Trigonal NaLiMn2Cl6 from first principles

NaLiMn2Cl6 was built from NaMnCl3 (R-3) by replacing 50% of the Na by Li in an ordered pattern.

Method
Structure relaxed by PBEsol in the program VASP. Also run on that structure: the hybrid r2SCANh (VASP). Relaxed separately: the machine-learned potential SevenNet-0.

Computing times, on virtual CPUs of a shared Intel Xeon server
Method | k-points | One run
PBEsol (VASP) | 5×5×5 | 4.5 min on 2 CPUs
SCAN (VASP) | 5×5×5 | 12 min on 4 CPUs
r2SCANh (VASP) | 3×3×3 | 5.7 min on 16 CPUs
SevenNet-0 | n/a | under 1 s on 1 CPU
One run is the wall time to compute the 10-atom cell from scratch, at fixed geometry with those k-points, plus any analysis of its bands, orbitals and charges, which differs between methods.

The formation energy's elemental references include antiferromagnetic fcc Mn. Bulk NaLiMn2Cl6 was computed with parallel spins. At its relaxed geometry under PBEsol, one antiparallel start ends within 15 meV per magnetic atom, so the true order is left open.

Structure
The crystal is trigonal (R3). Its primitive cell in POSCAR format:
NaLiMn2Cl6
1.0
0 3.7102 -5.9283
3.2131 -1.8551 -5.9283
-3.2131 -1.8551 -5.9283
Li Na Cl Mn
1 1 6 2
Direct
0.1474 0.1474 0.1474
0.8562 0.8562 0.8562
0.7414 0.4277 0.0671
0.4277 0.0671 0.7414
0.9315 0.2926 0.5327
0.2926 0.5327 0.9315
0.5327 0.9315 0.2926
0.0671 0.7414 0.4277
0.343 0.343 0.343
0.6605 0.6605 0.6605

Properties
Property | PBEsol | r2SCANh | SevenNet-0
Band gap (eV) | 2.00 | 4.71 | n/a
Formation energy (eV/atom) | −1.365 | n/a | −1.444
Spin moment per atom (μB) | 1.00 | 1.00 | n/a
Volume per atom (Å³) | 21.20 | n/a | 22.63
Bulk modulus (GPa) | n/a | n/a | 21

In PBEsol the valence edge is mainly Mn d and Cl p; the conduction edge is mainly Mn d.

Stability
At 0 K, SevenNet-0 finds no imaginary vibration in a supercell of 80 atoms. Its PBEsol energy of mixing from NaMnCl3 and LiMnCl3 in the R-3 structure is +5 meV/atom.